Crystal record: ZrNb3Al2C2 (P3m1)

ZrNb3Al2C2 was modelled from ZrTi3Al2C2 (P3m1; itself made from Ti3NbAl2C2 by substitution) by replacing Ti by Nb.

We optimised the atoms and lattice with plane-wave r2SCAN in VASP, keeping the symmetry. For comparison we relaxed it with the machine-learned potential PET-OMat-S.

Computing times, on virtual CPUs of a shared Intel Xeon server
Method | k-points | One run
r2SCAN (VASP) | 13×13×3 | not given
r2SCAN (GPAW) | 13×13×3 | 2.7 min on 8 CPUs
PET-OMat-S | n/a | under 1 s on 1 CPU
One run is the wall time to compute the 8-atom cell from scratch, at fixed geometry with those k-points, plus any analysis of its bands, orbitals and charges, which differs between methods.

The formation energy's elemental references include diamond-cubic C. The density of states is a broadened average over interpolated bands, and can be 20% or more from the value at the Fermi level itself.

The crystal is trigonal (P3m1). Its primitive cell in extended XYZ format, in Å:
8
Lattice="1.5735 -2.7254 0 -3.147 0 0 0 0 -14.1245" pbc="T T T"
C -1.573 -0.908 -6.943
C -1.573 -0.908 -0.041
Al 0 0 -3.497
Al 0 -1.817 -10.706
Nb 0 -1.817 -5.728
Nb 0 -1.817 -1.279
Nb 0 0 -12.939
Zr 0 0 -8.303

At 0 K, PET-OMat-S finds no imaginary vibration in a supercell of 32 atoms.

Method | Formation energy (eV/atom) | Volume per atom (Å³) | Bulk modulus (GPa) | Density of states at E_F (states/eV per atom)
r2SCAN | −0.665 | 15.14 | n/a | 0.37
PET-OMat-S | −0.574 | 15.41 | 150 | n/a

It has no band gap in r2SCAN, and the states at the Fermi level are mainly Nb d.